Orthorhombic Ca3Pd2Au from first principles

The starting structure is a calculated one from the Alexandria database (agm005719390).

We optimised the atoms and lattice with plane-wave r2SCAN in our DFT code, keeping the symmetry. For comparison we relaxed it with PBEsol (our DFT code) and the machine-learned potential PET-OMat-S.

Computing times, on virtual CPUs of a shared AMD EPYC server
Method | k-points | One run
r2SCAN (our DFT code) | 9×9×12 | 1.7 min on 1 CPU
r2SCAN (VASP) | 9×9×12 | not given
PBEsol (our DFT code) | 9×9×12 | 65 s on 1 CPU
MS-B86bl (VASP) | 9×9×12 | not given
r2SCAN+SOC (our DFT code) | 9×9×12 | 1.7 min on 4 CPUs
HSE06 (our DFT code) | 9×9×11 | 58 s on 16 CPUs
PET-OMat-S | n/a | under 1 s on 1 CPU
One run is the wall time to compute the 6-atom cell from scratch, at fixed geometry with those k-points, plus any analysis of its bands, orbitals and charges, which differs between methods.

The density of states is a broadened average over interpolated bands, and can be 20% or more from the value at the Fermi level itself.

data_Ca3Pd2Au
_symmetry_space_group_name_H-M 'Cmmm'
_symmetry_Int_Tables_number 65
_cell_length_a 4.994
_cell_length_b 14.945
_cell_length_c 3.571
_cell_angle_alpha 90
_cell_angle_beta 90
_cell_angle_gamma 90
loop_
_atom_site_label
_atom_site_fract_x
_atom_site_fract_y
_atom_site_fract_z
Ca1 0 0 0
Ca2 0 0.3302 0
Pd1 0 0.167 0.5
Au1 0 0.5 0.5

Property | r2SCAN | PBEsol | PET-OMat-S
Formation energy (eV/atom) | −0.730 | −0.671 | −0.718
Volume per atom (Å³) | 22.21 | 21.54 | 22.92
Bulk modulus (GPa) | n/a | 61 | 52
Density of states at E_F (states/eV per atom) | 0.29 | 0.31 | n/a
Shear modulus (GPa) | n/a | 27 | 22
Debye temperature from elasticity (K) | n/a | 236 | 216
Highest phonon at Γ (cm⁻¹) | n/a | 205 | 194

It has no band gap in r2SCAN. It has none in HSE06 either.

At 0 K, PBEsol finds no imaginary vibration at the zone centre.